Computed properties of Ta4Ir5As5 (I-4)

This crystal was modelled from Ta4Ir5Sb5 (I-4) by replacing Sb by As.

How was it computed?
We optimised the atoms and lattice with plane-wave HSE06 in VASP, keeping the symmetry. For comparison we relaxed it with r2SCAN (VASP) and the machine-learned potential MACE-MPA-0+D3(BJ).

Computing times, on virtual CPUs of a shared Intel Xeon server
Method | k-points | One run
HSE06 (VASP) | 3×3×3 | 14 min on 16 CPUs
r2SCAN (VASP) | 5×5×5 | 5.5 min on 2 CPUs
TASK (VASP) | 5×5×5 | 4 min on 2 CPUs
mBJ (VASP) | 5×5×5 | 24 min on 2 CPUs
MACE-MPA-0+D3(BJ) | n/a | under 1 s on 1 CPU
One run is the wall time to compute the 14-atom cell from scratch, at fixed geometry with those k-points, plus any analysis of its bands, orbitals and charges, which differs between methods. Semilocal runs correct the energies, forces and stresses of HSE06 (VASP) for a coarse k-mesh, and a single run's time leaves them out.

Spin-orbit coupling is left out of the properties listed below, though the crystal holds Ir. The HSE06 k-mesh is coarse, which can put its gap about 0.05 eV off.

Where are the atoms?
data_Ta4Ir5As5
_symmetry_space_group_name_H-M 'I-4'
_symmetry_Int_Tables_number 82
_cell_length_a 9.358
_cell_length_b 9.358
_cell_length_c 6.001
_cell_angle_alpha 90
_cell_angle_beta 90
_cell_angle_gamma 90
loop_
_atom_site_label
_atom_site_fract_x
_atom_site_fract_y
_atom_site_fract_z
As1 0.5 0 0.25
As2 0.0932 0.2139 0.2476
Ta1 0.4019 0.3007 0.2486
Ir1 0 0 0
Ir2 0.6073 0.212 0.0157

What does the calculation predict?
Property | HSE06 | r2SCAN | MACE-MPA-0+D3(BJ)
Band gap (eV) | 1.35 | 0.78 | n/a
Formation energy (eV/atom) | −0.663 | −0.555 | −0.185
Volume per atom (Å³) | 18.77 | 19.04 | 18.77
Bulk modulus (GPa) | n/a | n/a | 196
Harmonic-mean electron mass (m_e) | n/a | 0.306 | n/a
Harmonic-mean hole mass (m_e) | n/a | 0.75 | n/a

In HSE06 the gap is indirect; the conduction edge is mainly As s and Ir s.

What is known of its stability?
At 0 K, MACE-MPA-0+D3(BJ) finds no imaginary vibration at the zone centre.